Relaxed structures: Ge2SiC

Films of Ge2SiC with (100) faces were cut to different thicknesses. Each has the bulk's composition, and bare surfaces. Indices refer to the conventional cell of the ordered crystal (Pmn21). The in-plane lattice was held at the bulk's, and all atoms relaxed.

The (100) surface of Ge2SiC (Pmn21), 4.6 Å film, relaxed in PBEsol (GPAW):
12
Lattice="8.0868 0 0 0 4.8009 0 0 0 16.0935" pbc="T T F"
C 7.219 1.264 6.439
Ge 5.511 2.155 6.546
Ge 2.941 1.414 6.677
Si 0.605 2.255 6.769
Si 7.482 0.295 8.047
C 0.627 3.671 8.047
Ge 2.627 4.125 8.047
Ge 5.248 4.139 8.047
Si 0.605 2.255 9.325
Ge 2.941 1.414 9.416
Ge 5.511 2.155 9.548
C 7.219 1.264 9.655

The (100) surface of Ge2SiC (Pmn21), 6.2 Å film, relaxed in PBEsol (GPAW):
16
Lattice="8.0868 0 0 0 4.8009 0 0 0 17.6403" pbc="T T F"
Ge 2.792 1.648 6.548
C 7.081 1.299 6.564
Si 0.445 2.294 6.774
Ge 5.32 1.826 7.219
Ge 2.626 4.117 7.573
Si 7.453 0.233 8.027
C 0.623 3.681 7.975
Ge 5.242 4.105 8.417
Ge 2.844 1.705 9.223
Si 0.634 2.633 9.613
C 7.464 1.281 9.665
Ge 5.46 1.716 10.067
Ge 2.767 4.227 10.421
Si 7.642 4.695 10.867
C 1.006 3.7 11.077
Ge 5.294 4.048 11.092

The (100) surface of Ge2SiC (Pmn21), 7.7 Å film, relaxed in PBEsol (GPAW):
20
Lattice="8.0868 0 0 0 4.8009 0 0 0 19.187" pbc="T T F"
Ge 2.821 1.316 5.656
C 7.28 1.331 6.548
Si 0.733 2.262 6.683
Ge 5.4 1.795 6.847
Ge 2.549 4.682 7.729
Si 7.509 0.182 7.987
C 0.766 3.649 7.967
Ge 5.129 4.059 8.204
C 7.544 1.21 9.594
Ge 2.807 1.465 9.594
Ge 5.442 1.751 9.594
Si 0.716 2.632 9.594
Ge 5.129 4.059 10.983
Si 7.509 0.182 11.2
C 0.766 3.649 11.22
Ge 2.549 4.682 11.458
Ge 5.4 1.795 12.34
Si 0.733 2.262 12.504
C 7.28 1.331 12.639
Ge 2.821 1.316 13.531

The (100) surface of Ge2SiC (Pmn21), 9.3 Å film, relaxed in PBEsol (GPAW):
24
Lattice="8.0868 0 0 0 4.8009 0 0 0 20.7338" pbc="T T F"
C 7.223 1.282 6.497
Ge 2.902 1.476 6.691
Ge 5.477 2.093 6.731
Si 0.6 2.266 6.775
Ge 2.697 4.09 7.824
Si 7.494 0.224 7.999
C 0.68 3.66 8.019
Ge 5.27 4.084 8.169
Ge 2.795 1.473 9.443
C 7.398 1.254 9.601
Ge 5.412 1.907 9.575
Si 0.616 2.597 9.598
Si 7.471 0.196 11.136
C 0.689 3.655 11.133
Ge 2.675 4.308 11.158
Ge 5.292 3.873 11.291
Ge 2.817 1.684 12.565
C 7.407 1.26 12.715
Si 0.593 2.624 12.734
Ge 5.39 1.689 12.91
Ge 5.185 3.876 14.042
Ge 2.61 4.493 14.003
Si 7.487 4.666 13.959
C 0.864 3.682 14.236
